Relaxed structures from a DFT study of Cu on Ga's site in GaN (P63mc)

They can include metastable forms, forms that only their symmetry keeps from distorting, and reference structures, such as a clean host or a free molecule. Many lattices were held, and may come from another functional.

A supercell with the defect (1 Cu, 35 Ga and 36 N atoms, charge -1, net moment 1 μB), relaxed in r2SCAN:
72
Lattice="9.567 0 0 4.7835 8.2853 0 0 0 10.3854" pbc="T T T"
Ga 6.402 1.847 0.003
Cu 9.56 1.836 0.013
Ga 12.772 7.384 0.002
N 3.18 1.834 1.954
N 6.371 1.837 1.961
N 9.549 1.83 2.044
N 4.776 4.598 1.957
N 7.965 4.601 1.957
N 11.152 4.598 1.954
N 6.374 7.358 1.956
N 9.563 7.361 1.953
N 12.75 7.36 1.961
Ga 1.569 0.92 2.588
Ga 4.776 0.919 2.589
Ga 7.976 0.922 2.604
Ga 3.177 3.675 2.586
Ga 6.376 3.678 2.591
Ga 9.555 3.659 2.589
Ga 4.779 6.443 2.591
Ga 7.966 6.44 2.588
Ga 11.157 6.437 2.589
N 4.786 0.921 4.55
N 3.191 3.684 4.546
N 7.976 6.447 4.547
N 11.163 6.447 4.549
N 1.605 0.917 4.559
N 7.963 0.916 4.57
N 6.378 3.683 4.551
N 9.568 3.694 4.559
N 4.784 6.444 4.55
Ga 3.191 1.842 5.191
Ga 6.379 1.842 5.199
Ga 9.57 1.844 5.18
Ga 4.784 4.604 5.192
Ga 7.974 4.607 5.192
Ga 11.162 4.606 5.191
Ga 6.381 7.366 5.192
Ga 9.568 7.366 5.194
Ga 12.756 7.366 5.198
N 3.196 1.843 7.14
N 9.572 1.843 7.133
N 4.781 4.601 7.148
N 7.964 4.604 7.139
N 11.167 4.606 7.14
N 6.375 7.355 7.139
N 6.378 1.841 7.151
N 9.566 7.363 7.151
N 12.756 7.363 7.151
Ga 1.595 0.919 7.8
Ga 4.783 0.922 7.798
Ga 7.989 0.929 7.799
Ga 3.185 3.679 7.791
Ga 6.379 3.682 7.793
Ga 9.566 3.683 7.801
Ga 4.784 6.444 7.793
Ga 7.967 6.44 7.8
Ga 11.163 6.442 7.799
N 1.649 0.881 9.707
N 7.958 0.912 9.735
N 3.19 3.684 9.746
N 6.379 3.689 9.747
N 9.559 3.75 9.708
N 4.789 6.442 9.747
N 7.975 6.446 9.75
N 4.799 0.929 9.751
N 11.176 6.454 9.751
Ga 3.17 1.831 10.374
Ga 4.784 4.604 10.383
Ga 7.993 4.598 10.378
Ga 11.142 4.593 10.375
Ga 6.383 7.386 10.378
Ga 9.569 7.367 10.377

A supercell with the defect (1 Cu, 95 Ga and 96 N atoms, charge -1, net moment 1 μB), relaxed in r2SCAN:
192
Lattice="12.756 0 0 6.378 11.047 0 0 0 15.5782" pbc="T T T"
Ga 6.381 1.841 0.001
Ga 9.596 1.847 0.001
Cu 12.746 1.831 0.009
Ga 4.773 4.597 -0.001
Ga 7.974 4.601 0.001
Ga 6.378 7.365 0.001
Ga 9.567 7.365 0.002
Ga 15.947 7.368 0.001
Ga 14.359 10.131 -0.001
Ga 17.558 10.144 0.001
N 3.185 1.836 1.956
N 6.377 1.84 1.959
N 9.566 1.84 1.96
N 4.778 4.6 1.958
N 7.969 4.601 1.959
N 11.156 4.608 1.96
N 14.345 4.604 1.957
N 6.375 7.362 1.959
N 9.564 7.364 1.961
N 12.754 7.366 1.956
N 15.943 7.365 1.959
N 7.973 10.121 1.959
N 11.161 10.125 1.956
N 14.35 10.127 1.958
N 17.538 10.126 1.96
N 12.75 1.841 2.051
Ga 1.573 0.924 2.592
Ga 4.776 0.921 2.59
Ga 7.975 0.923 2.593
Ga 11.175 0.929 2.6
Ga 3.177 3.676 2.589
Ga 6.374 3.681 2.594
Ga 9.571 3.681 2.593
Ga 12.748 3.665 2.592
Ga 4.78 6.442 2.594
Ga 7.971 6.443 2.595
Ga 11.16 6.441 2.594
Ga 14.347 6.439 2.591
Ga 6.378 9.21 2.593
Ga 9.563 9.207 2.593
Ga 12.755 9.206 2.592
Ga 15.948 9.208 2.594
N 1.604 0.914 4.566
N 4.785 0.921 4.551
N 7.971 0.921 4.553
N 11.15 0.915 4.571
N 3.188 3.682 4.552
N 6.377 3.683 4.553
N 9.566 3.683 4.555
N 12.755 3.696 4.567
N 4.783 6.444 4.553
N 7.972 6.444 4.554
N 11.161 6.448 4.554
N 14.351 6.447 4.552
N 6.378 9.205 4.555
N 9.569 9.205 4.554
N 12.757 9.207 4.552
N 15.944 9.205 4.554
Ga 3.189 1.84 5.191
Ga 6.377 1.841 5.19
Ga 9.566 1.841 5.195
Ga 12.756 1.842 5.173
Ga 4.781 4.602 5.189
Ga 7.972 4.603 5.191
Ga 11.162 4.605 5.193
Ga 14.349 4.605 5.191
Ga 6.377 7.365 5.19
Ga 9.567 7.366 5.19
Ga 12.756 7.366 5.189
Ga 15.944 7.365 5.19
Ga 7.974 10.127 5.193
Ga 11.162 10.128 5.189
Ga 14.351 10.128 5.19
Ga 17.538 10.127 5.195
N 3.191 1.841 7.15
N 6.377 1.841 7.148
N 12.755 1.841 7.142
N 4.783 4.603 7.147
N 7.97 4.603 7.148
N 14.352 4.605 7.15
N 6.377 7.362 7.148
N 9.565 7.364 7.148
N 12.755 7.365 7.148
N 15.944 7.364 7.148
N 11.162 10.126 7.148
N 14.35 10.126 7.149
N 9.563 1.842 7.152
N 11.157 4.605 7.151
N 7.972 10.122 7.151
N 17.538 10.123 7.152
Ga 1.592 0.921 7.782
Ga 4.783 0.92 7.789
Ga 7.971 0.92 7.791
Ga 11.163 0.921 7.783
Ga 3.188 3.682 7.788
Ga 6.377 3.682 7.789
Ga 9.565 3.683 7.789
Ga 12.755 3.681 7.782
Ga 4.782 6.443 7.789
Ga 7.971 6.443 7.789
Ga 11.161 6.444 7.789
Ga 14.35 6.444 7.789
Ga 6.377 9.204 7.788
Ga 9.567 9.205 7.789
Ga 12.756 9.206 7.79
Ga 15.944 9.205 7.791
N 1.597 0.92 9.736
N 4.787 0.92 9.744
N 7.974 0.921 9.746
N 11.163 0.921 9.739
N 3.191 3.684 9.741
N 6.379 3.682 9.746
N 9.566 3.684 9.742
N 12.757 3.685 9.736
N 4.784 6.444 9.745
N 7.973 6.444 9.745
N 11.163 6.447 9.743
N 14.352 6.447 9.744
N 6.379 9.204 9.741
N 9.571 9.205 9.742
N 12.758 9.207 9.746
N 15.946 9.206 9.746
Ga 3.189 1.841 10.384
Ga 6.38 1.841 10.39
Ga 9.571 1.842 10.386
Ga 12.76 1.844 10.383
Ga 4.783 4.602 10.389
Ga 7.974 4.603 10.389
Ga 11.163 4.604 10.384
Ga 14.351 4.603 10.384
Ga 6.379 7.365 10.389
Ga 9.569 7.365 10.388
Ga 12.757 7.365 10.39
Ga 15.946 7.366 10.39
Ga 7.974 10.127 10.382
Ga 11.162 10.127 10.389
Ga 14.353 10.127 10.39
Ga 17.543 10.129 10.385
N 3.193 1.842 12.331
N 6.38 1.839 12.344
N 9.57 1.843 12.336
N 12.762 1.845 12.326
N 4.783 4.601 12.343
N 7.971 4.602 12.343
N 11.156 4.605 12.329
N 14.354 4.605 12.331
N 6.377 7.362 12.342
N 9.566 7.363 12.341
N 12.756 7.364 12.344
N 15.945 7.366 12.344
N 7.972 10.118 12.327
N 11.161 10.126 12.343
N 14.353 10.127 12.345
N 17.543 10.126 12.335
Ga 1.593 0.918 12.994
Ga 4.779 0.922 12.987
Ga 7.98 0.924 12.987
Ga 11.178 0.928 12.987
Ga 3.182 3.678 12.983
Ga 6.377 3.681 12.986
Ga 9.572 3.682 12.984
Ga 12.754 3.683 13
Ga 4.782 6.442 12.985
Ga 7.973 6.443 12.985
Ga 11.16 6.439 12.989
Ga 14.35 6.438 12.988
Ga 6.381 9.208 12.983
Ga 9.562 9.206 12.988
Ga 12.757 9.206 12.987
Ga 15.952 9.209 12.987
N 1.637 0.869 14.903
N 4.791 0.924 14.941
N 7.981 0.927 14.942
N 11.146 0.906 14.916
N 3.183 3.679 14.938
N 6.376 3.684 14.941
N 9.565 3.688 14.939
N 12.737 3.751 14.907
N 4.784 6.441 14.941
N 7.971 6.442 14.94
N 11.153 6.458 14.94
N 14.358 6.452 14.941
N 6.382 9.198 14.938
N 9.574 9.193 14.94
N 12.762 9.21 14.941
N 15.954 9.209 14.942
Ga 3.159 1.827 15.571
Ga 11.176 4.601 15.575
Ga 14.324 4.588 15.572
Ga 12.755 7.362 15.574
Ga 7.975 10.138 15.574
Ga 11.158 10.127 15.574

A supercell with the defect (1 Cu, 35 Ga and 36 N atoms, charge -1, net moment 1 μB), relaxed in HSE06 with r2SCAN's correction to the forces for the k-mesh:
72
Lattice="9.5511 0 0 4.7755 8.2715 0 0 0 10.3603" pbc="T T T"
Ga 6.389 1.84 0
Cu 9.535 1.829 0.002
Ga 12.747 7.371 0.001
N 9.546 7.349 1.95
N 3.175 1.831 1.95
N 6.359 1.834 1.958
N 9.53 1.826 2.044
N 4.769 4.591 1.953
N 7.952 4.593 1.953
N 11.134 4.59 1.95
N 6.363 7.346 1.953
N 12.727 7.346 1.958
Ga 1.567 0.92 2.582
Ga 4.767 0.917 2.582
Ga 7.959 0.919 2.598
Ga 3.173 3.669 2.579
Ga 6.365 3.672 2.584
Ga 9.54 3.654 2.582
Ga 4.771 6.433 2.584
Ga 7.953 6.429 2.581
Ga 11.138 6.426 2.582
N 1.601 0.916 4.549
N 4.778 0.92 4.54
N 3.186 3.678 4.535
N 6.367 3.677 4.541
N 9.552 3.687 4.549
N 4.776 6.434 4.54
N 7.962 6.436 4.537
N 11.144 6.436 4.54
N 7.95 0.914 4.56
Ga 3.185 1.839 5.177
Ga 6.368 1.838 5.186
Ga 9.553 1.84 5.169
Ga 4.776 4.596 5.178
Ga 7.961 4.598 5.179
Ga 11.144 4.598 5.177
Ga 6.37 7.354 5.179
Ga 9.552 7.354 5.18
Ga 12.734 7.354 5.186
N 3.191 1.841 7.122
N 6.367 1.838 7.135
N 9.556 1.839 7.12
N 4.774 4.593 7.131
N 7.951 4.596 7.123
N 11.15 4.599 7.123
N 6.365 7.343 7.123
N 9.55 7.351 7.134
N 12.735 7.351 7.135
Ga 1.595 0.917 7.781
Ga 4.776 0.921 7.779
Ga 7.973 0.927 7.785
Ga 3.181 3.674 7.771
Ga 6.369 3.676 7.774
Ga 9.552 3.678 7.78
Ga 4.776 6.434 7.774
Ga 7.955 6.43 7.779
Ga 11.145 6.431 7.779
N 1.656 0.878 9.683
N 4.791 0.927 9.727
N 7.943 0.91 9.718
N 3.187 3.678 9.722
N 6.369 3.682 9.725
N 9.547 3.753 9.683
N 4.781 6.433 9.725
N 7.961 6.435 9.726
N 11.157 6.443 9.727
Ga 3.17 1.827 10.347
Ga 11.126 4.589 10.347
Ga 9.553 7.355 10.35
Ga 4.777 4.597 10.357
Ga 7.979 4.591 10.351
Ga 6.374 7.373 10.35

A supercell with the defect (1 Cu, 35 Ga and 36 N atoms, charge -1, net moment 1 μB), relaxed in PBEsol with r2SCAN's correction to the forces for the k-mesh:
72
Lattice="9.5416 0 0 4.7708 8.2633 0 0 0 10.3637" pbc="T T T"
Cu 9.533 1.832 0.032
N 6.366 1.834 1.948
N 9.541 7.343 1.949
N 12.723 7.349 1.948
N 3.182 1.831 1.953
N 9.557 1.842 2.04
N 4.765 4.587 1.952
N 7.948 4.591 1.955
N 11.129 4.592 1.952
N 6.362 7.339 1.955
Ga 1.58 0.919 2.591
Ga 4.774 0.918 2.582
Ga 7.974 0.93 2.583
Ga 3.172 3.667 2.586
Ga 6.362 3.67 2.584
Ga 9.539 3.659 2.59
Ga 4.77 6.428 2.584
Ga 7.95 6.425 2.587
Ga 11.134 6.427 2.581
N 4.776 0.92 4.537
N 7.949 0.918 4.549
N 3.182 3.674 4.541
N 6.362 3.676 4.538
N 4.774 6.427 4.538
N 7.957 6.431 4.54
N 11.136 6.431 4.537
N 1.607 0.913 4.555
N 9.545 3.69 4.554
Ga 3.185 1.836 5.187
Ga 6.364 1.839 5.18
Ga 9.55 1.842 5.167
Ga 4.771 4.592 5.181
Ga 7.953 4.595 5.184
Ga 11.133 4.596 5.186
Ga 6.366 7.346 5.185
Ga 9.546 7.348 5.183
Ga 12.725 7.349 5.18
N 3.178 1.833 7.133
N 6.352 1.837 7.125
N 9.541 1.835 7.115
N 4.762 4.585 7.132
N 7.938 4.59 7.126
N 11.128 4.589 7.132
N 6.355 7.334 7.128
N 9.538 7.342 7.135
N 12.719 7.337 7.126
Ga 1.578 0.913 7.794
Ga 4.767 0.918 7.782
Ga 7.956 0.921 7.766
Ga 3.17 3.666 7.778
Ga 6.356 3.671 7.775
Ga 9.531 3.664 7.792
Ga 4.767 6.424 7.775
Ga 7.944 6.422 7.784
Ga 11.13 6.423 7.782
N 1.629 0.874 9.704
N 4.78 0.926 9.73
N 7.933 0.91 9.68
N 3.174 3.67 9.728
N 6.356 3.68 9.724
N 9.52 3.726 9.702
N 4.774 6.421 9.725
N 7.953 6.428 9.729
N 11.143 6.431 9.73
Ga 3.154 1.824 10.361
Ga 6.391 1.842 10.355
Ga 4.763 4.588 10.362
Ga 7.963 4.587 10.361
Ga 11.106 4.573 10.36
Ga 9.544 7.347 10.355
Ga 6.364 7.358 10.361
Ga 12.741 7.371 10.355
